Trigonal Ba2NiAg3Si2 from first principles

This crystal was modelled from Ba2NiCu3Si2 (P3m1) by replacing Cu by Ag.

The geometry is from r2SCAN (500 eV cutoff) under symmetry constraints. Values from the hybrid HSE06, PBEsol and the machine-learned potential MACE-MPA-0 follow a separate relaxation.

Computing times, on virtual CPUs of a shared AMD EPYC server
Method | k-points | One run
r2SCAN | 11×11×4 | 2.1 min on 1 CPU
PBEsol | 11×11×4 | 74 s on 1 CPU
r2SCAN+rVV10 | 11×11×4 | 69 s on 1 CPU
HSE06 | 9×9×3 | 57 s on 8 CPUs
MACE-MPA-0 | n/a | under 1 s on 1 CPU
One run is the wall time to compute the 8-atom cell from scratch, at fixed geometry with those k-points, plus any analysis of its bands, orbitals and charges, which differs between methods.

The properties listed below are for a state with no moment on Ni. HSE06 tends to make a metal's bands too wide and its moments too large, so a GGA is often nearer to measurement. The density of states is a broadened average over interpolated bands, and can be 20% or more from the value at the Fermi level itself.

The crystal is trigonal (P3m1). Its primitive cell in extended XYZ format, in Å:
8
Lattice="4.4002 0 0 -2.2001 3.8107 0 0 0 11.3849" pbc="T T T"
Si 2.2 1.27 3.009
Si 2.2 1.27 8.532
Ni 0 0 3.138
Ag 0 0 7.953
Ag 0 2.54 2.342
Ag 0 2.54 9.063
Ba 0 0 0.035
Ba 0 2.54 5.548

At 0 K, PBEsol finds no imaginary vibration at the zone centre, though MACE-MPA-0 finds it unstable, with imaginary vibration in a supercell of 32 atoms (down to 34i cm⁻¹).

Formation energy (eV/atom): r2SCAN gives −0.198, HSE06 gives −0.176, PBEsol gives −0.224, MACE-MPA-0 gives −0.192
Volume per atom (Å³): r2SCAN gives 23.86, HSE06 gives 24.11, PBEsol gives 23.05, MACE-MPA-0 gives 24.51
Bulk modulus (GPa): r2SCAN gives 57, HSE06 gives 53, PBEsol gives 59, MACE-MPA-0 gives 50
Density of states at E_F (states/eV per atom): r2SCAN gives 0.42, HSE06 gives 0.32, PBEsol gives 0.44
Shear modulus (GPa): r2SCAN gives 22, HSE06 gives 22, PBEsol gives 24, MACE-MPA-0 gives 20
Debye temperature from elasticity (K): r2SCAN gives 219, HSE06 gives 217, PBEsol gives 225, MACE-MPA-0 gives 208

It has no band gap in r2SCAN. It has none in HSE06 either.